Relaxed structures: TiWO5

Films of TiWO5 with (100) faces were cut to different thicknesses. Each has the bulk's composition, and bare surfaces. Indices refer to the conventional cell of the ordered crystal (Pmn21). The in-plane lattice was held at the bulk's, and all atoms relaxed.

The (100) surface of TiWO5 (Pmn21), 3.8 Å film, relaxed in PBE:
14
Lattice="3.9396 0 0 0 12.6555 0 0 0 14.9008" pbc="T T F"
O 3.794 10.266 5.879
O 1.818 8.075 6.077
Ti 0.175 8.051 6.572
O 3.879 2.701 6.708
O 2.01 4.499 7.046
O 3.883 6.266 7.043
W 0.244 4.436 7.351
W 3.696 10.764 7.55
O 1.93 10.826 7.855
O 0.056 12.594 7.858
O 0.061 9.028 8.193
Ti 3.764 1.724 8.329
O 2.122 1.747 8.824
O 0.146 3.938 9.022

The (100) surface of TiWO5 (Pmn21), 5.7 Å film, relaxed in PBE:
21
Lattice="3.9396 0 0 0 12.6555 0 0 0 16.8015" pbc="T T F"
O 3.939 5.872 5.489
O 1.908 8.006 6.218
Ti 0.224 8.208 6.54
O 0.047 10.062 6.6
O 3.912 2.835 6.802
O 2.02 4.636 6.845
W 0.243 4.67 6.751
O 2.003 1.638 8.401
Ti 3.696 1.717 8.401
O 0.011 5.54 8.401
O 0.071 8.231 8.401
O 1.977 10.508 8.401
W 3.752 10.609 8.401
O 3.937 12.39 8.401
O 3.912 2.835 10
O 2.02 4.636 9.956
W 0.243 4.67 10.051
O 0.047 10.062 10.202
Ti 0.224 8.208 10.262
O 1.908 8.006 10.584
O 3.939 5.872 11.313

The (100) surface of TiWO5 (Pmn21), 7.6 Å film, relaxed in PBE:
28
Lattice="3.9396 0 0 0 12.6555 0 0 0 18.7023" pbc="T T F"
O 3.873 9.945 6.1
O 3.852 6.115 6.282
O 1.886 7.999 6.359
Ti 0.211 8.056 6.638
O 3.829 2.829 7.118
O 1.952 4.59 7.219
W 0.179 4.654 7.321
O 3.889 12.533 7.305
W 3.682 10.78 7.684
O 1.915 10.726 7.899
Ti 3.66 1.5 8.435
O 0.022 8.774 8.411
O 1.982 1.313 8.65
O 3.937 5.103 9.038
O 0.002 11.431 9.664
O 1.958 7.641 10.052
O 3.918 2.446 10.292
Ti 0.28 7.828 10.268
O 2.025 4.398 10.803
W 0.257 4.452 11.018
O 0.051 6.205 11.397
W 3.761 10.981 11.381
O 1.987 10.918 11.483
O 0.11 9.156 11.585
Ti 3.729 1.728 12.064
O 2.054 1.671 12.344
O 0.088 12.443 12.42
O 0.067 3.617 12.602

The (100) surface of TiWO5 (Pmn21), 9.5 Å film, relaxed in PBE:
35
Lattice="3.9396 0 0 0 12.6555 0 0 0 20.603" pbc="T T F"
O 1.965 4.392 6.037
O 1.798 8.233 6.124
O 3.835 6.203 6.274
O 3.839 2.611 6.559
W 0.271 4.432 6.558
Ti 0.143 8.241 6.554
O 3.816 10.241 6.572
W 3.653 10.691 8.327
O 3.874 12.521 8.35
Ti 3.691 1.759 8.364
O 2.002 1.9 8.424
O 0.317 4.434 8.368
O 0.042 8.572 8.378
O 1.886 10.667 8.439
O 0.07 2.536 10.302
O 2.232 4.444 10.302
W 0.475 4.477 10.302
O 0.174 6.237 10.302
O 2.05 8.137 10.302
Ti 0.368 8.218 10.302
O 3.919 10.284 10.302
Ti 3.691 1.759 12.239
O 2.002 1.9 12.179
O 0.317 4.434 12.235
O 0.042 8.572 12.225
O 1.886 10.667 12.164
W 3.653 10.691 12.276
O 3.874 12.521 12.254
O 3.839 2.611 14.044
W 0.271 4.432 14.045
Ti 0.143 8.241 14.049
O 3.816 10.241 14.031
O 3.835 6.203 14.329
O 1.798 8.233 14.479
O 1.965 4.392 14.566
